Relaxed structures: Zr2Ni4ZnAl

In Zr2Ni4ZnAl, every Ni atom was replaced by Cu, Pd or Au. Each began in the structure of Zr2Ni4ZnAl, and the atoms and the lattice relaxed within its symmetry.

Zr2Ni4ZnAl (P-3m1), relaxed in AM05 (VASP):
{"group": "P-3m1", "cell": {"a": 4.06, "c": 7.922}, "sites": [["Al", "1b", 0, 0, 0.5], ["Ni", "2d", "1/3", "2/3", 0.5842], ["Ni", "2d", "1/3", "2/3", 0.9144], ["Zn", "1a", 0, 0, 0], ["Zr", "2d", "1/3", "2/3", 0.2482]]}

Zr2Ni4ZnAl (P-3m1), relaxed in BEEF-vdW (VASP):
{"group": "P-3m1", "cell": {"a": 4.127, "c": 8.069}, "sites": [["Al", "1b", 0, 0, 0.5], ["Ni", "2d", "1/3", "2/3", 0.5845], ["Ni", "2d", "1/3", "2/3", 0.913], ["Zn", "1a", 0, 0, 0], ["Zr", "2d", "1/3", "2/3", 0.2493]]}

Zr2Ni4ZnAl (P-3m1), relaxed in r2SCAN+rVV10 (our DFT code):
{"group": "P-3m1", "cell": {"a": 4.057, "c": 7.992}, "sites": [["Al", "1b", 0, 0, 0.5], ["Ni", "2d", "1/3", "2/3", 0.5844], ["Ni", "2d", "1/3", "2/3", 0.9152], ["Zn", "1a", 0, 0, 0], ["Zr", "2d", "1/3", "2/3", 0.2487]]}

Zr2Ni4ZnAl (P-3m1), relaxed in HSEsol (our DFT code):
{"group": "P-3m1", "cell": {"a": 4.03, "c": 7.962}, "sites": [["Al", "1b", 0, 0, 0.5], ["Ni", "2d", "1/3", "2/3", 0.5825], ["Ni", "2d", "1/3", "2/3", 0.9145], ["Zn", "1a", 0, 0, 0], ["Zr", "2d", "1/3", "2/3", 0.2487]]}

Zr2Cu4ZnAl (P-3m1), relaxed in PBEsol (our DFT code):
{"group": "P-3m1", "cell": {"a": 4.184, "c": 7.863}, "sites": [["Al", "1b", 0, 0, 0.5], ["Cu", "2d", "1/3", "2/3", 0.5885], ["Cu", "2d", "1/3", "2/3", 0.9129], ["Zn", "1a", 0, 0, 0], ["Zr", "2d", "1/3", "2/3", 0.2466]]}

Zr2Cu4ZnAl (P-3m1), relaxed in BEEF-vdW (VASP):
{"group": "P-3m1", "cell": {"a": 4.266, "c": 7.999}, "sites": [["Al", "1b", 0, 0, 0.5], ["Cu", "2d", "1/3", "2/3", 0.5896], ["Cu", "2d", "1/3", "2/3", 0.9123], ["Zn", "1a", 0, 0, 0], ["Zr", "2d", "1/3", "2/3", 0.2478]]}

Zr2Cu4ZnAl (P-3m1), relaxed in r2SCAN+rVV10 (our DFT code):
{"group": "P-3m1", "cell": {"a": 4.19, "c": 7.905}, "sites": [["Al", "1b", 0, 0, 0.5], ["Cu", "2d", "1/3", "2/3", 0.5889], ["Cu", "2d", "1/3", "2/3", 0.9141], ["Zn", "1a", 0, 0, 0], ["Zr", "2d", "1/3", "2/3", 0.2469]]}

Zr2Cu4ZnAl (P-3m1), relaxed in HSE06 (our DFT code):
{"group": "P-3m1", "cell": {"a": 4.238, "c": 7.924}, "sites": [["Al", "1b", 0, 0, 0.5], ["Cu", "2d", "1/3", "2/3", 0.5892], ["Cu", "2d", "1/3", "2/3", 0.9133], ["Zn", "1a", 0, 0, 0], ["Zr", "2d", "1/3", "2/3", 0.247]]}

Zr2Pd4ZnAl (P-3m1), relaxed in AM05 (VASP):
{"group": "P-3m1", "cell": {"a": 4.263, "c": 8.467}, "sites": [["Al", "1b", 0, 0, 0.5], ["Pd", "2d", "1/3", "2/3", 0.5851], ["Pd", "2d", "1/3", "2/3", 0.9126], ["Zn", "1a", 0, 0, 0], ["Zr", "2d", "1/3", "2/3", 0.2475]]}

Zr2Pd4ZnAl (P-3m1), relaxed in BEEF-vdW (VASP):
{"group": "P-3m1", "cell": {"a": 4.344, "c": 8.631}, "sites": [["Al", "1b", 0, 0, 0.5], ["Pd", "2d", "1/3", "2/3", 0.5852], ["Pd", "2d", "1/3", "2/3", 0.9115], ["Zn", "1a", 0, 0, 0], ["Zr", "2d", "1/3", "2/3", 0.2489]]}

Zr2Pd4ZnAl (P-3m1), relaxed in HSEsol (our DFT code):
{"group": "P-3m1", "cell": {"a": 4.25, "c": 8.481}, "sites": [["Al", "1b", 0, 0, 0.5], ["Pd", "2d", "1/3", "2/3", 0.5846], ["Pd", "2d", "1/3", "2/3", 0.9126], ["Zn", "1a", 0, 0, 0], ["Zr", "2d", "1/3", "2/3", 0.2488]]}

Zr2Au4ZnAl (P-3m1), relaxed in PBEsol (our DFT code):
{"group": "P-3m1", "cell": {"a": 4.42, "c": 8.536}, "sites": [["Al", "1b", 0, 0, 0.5], ["Au", "2d", "1/3", "2/3", 0.5894], ["Au", "2d", "1/3", "2/3", 0.9148], ["Zn", "1a", 0, 0, 0], ["Zr", "2d", "1/3", "2/3", 0.2475]]}

Zr2Au4ZnAl (P-3m1), relaxed in BEEF-vdW (VASP):
{"group": "P-3m1", "cell": {"a": 4.507, "c": 8.697}, "sites": [["Al", "1b", 0, 0, 0.5], ["Au", "2d", "1/3", "2/3", 0.591], ["Au", "2d", "1/3", "2/3", 0.9148], ["Zn", "1a", 0, 0, 0], ["Zr", "2d", "1/3", "2/3", 0.2488]]}

Zr2Au4ZnAl (P-3m1), relaxed in r2SCAN+rVV10 (our DFT code):
{"group": "P-3m1", "cell": {"a": 4.426, "c": 8.587}, "sites": [["Al", "1b", 0, 0, 0.5], ["Au", "2d", "1/3", "2/3", 0.592], ["Au", "2d", "1/3", "2/3", 0.9165], ["Zn", "1a", 0, 0, 0], ["Zr", "2d", "1/3", "2/3", 0.2488]]}

Zr2Au4ZnAl (P-3m1), relaxed in HSE06 (our DFT code):
{"group": "P-3m1", "cell": {"a": 4.46, "c": 8.556}, "sites": [["Al", "1b", 0, 0, 0.5], ["Au", "2d", "1/3", "2/3", 0.5903], ["Au", "2d", "1/3", "2/3", 0.9163], ["Zn", "1a", 0, 0, 0], ["Zr", "2d", "1/3", "2/3", 0.2484]]}

Zr2Cu4ZnAl (P-3m1), held on the lattice of Zr2Ni4ZnAl, relaxed in r2SCAN (our DFT code):
{"group": "P-3m1", "cell": {"a": 4.068, "c": 8.019}, "sites": [["Al", "1b", 0, 0, 0.5], ["Cu", "2d", "1/3", "2/3", 0.5882], ["Cu", "2d", "1/3", "2/3", 0.9154], ["Zn", "1a", 0, 0, 0], ["Zr", "2d", "1/3", "2/3", 0.2477]]}

Zr2Cu4ZnAl (P-3m1), held on the lattice of Zr2Ni4ZnAl, relaxed in PBEsol (our DFT code):
{"group": "P-3m1", "cell": {"a": 4.058, "c": 7.931}, "sites": [["Al", "1b", 0, 0, 0.5], ["Cu", "2d", "1/3", "2/3", 0.5881], ["Cu", "2d", "1/3", "2/3", 0.914], ["Zn", "1a", 0, 0, 0], ["Zr", "2d", "1/3", "2/3", 0.2471]]}

Zr2Cu4ZnAl (P-3m1), held on the lattice of Zr2Ni4ZnAl, relaxed in BEEF-vdW (VASP):
{"group": "P-3m1", "cell": {"a": 4.127, "c": 8.069}, "sites": [["Al", "1b", 0, 0, 0.5], ["Cu", "2d", "1/3", "2/3", 0.5889], ["Cu", "2d", "1/3", "2/3", 0.9135], ["Zn", "1a", 0, 0, 0], ["Zr", "2d", "1/3", "2/3", 0.2482]]}

Zr2Cu4ZnAl (P-3m1), held on the lattice of Zr2Ni4ZnAl, relaxed in r2SCAN+rVV10 (our DFT code):
{"group": "P-3m1", "cell": {"a": 4.057, "c": 7.992}, "sites": [["Al", "1b", 0, 0, 0.5], ["Cu", "2d", "1/3", "2/3", 0.5882], ["Cu", "2d", "1/3", "2/3", 0.9153], ["Zn", "1a", 0, 0, 0], ["Zr", "2d", "1/3", "2/3", 0.2476]]}

Zr2Cu4ZnAl (P-3m1), held on the lattice of Zr2Ni4ZnAl, relaxed in HSE06 (our DFT code):
{"group": "P-3m1", "cell": {"a": 4.066, "c": 8.036}, "sites": [["Al", "1b", 0, 0, 0.5], ["Cu", "2d", "1/3", "2/3", 0.588], ["Cu", "2d", "1/3", "2/3", 0.9152], ["Zn", "1a", 0, 0, 0], ["Zr", "2d", "1/3", "2/3", 0.2475]]}
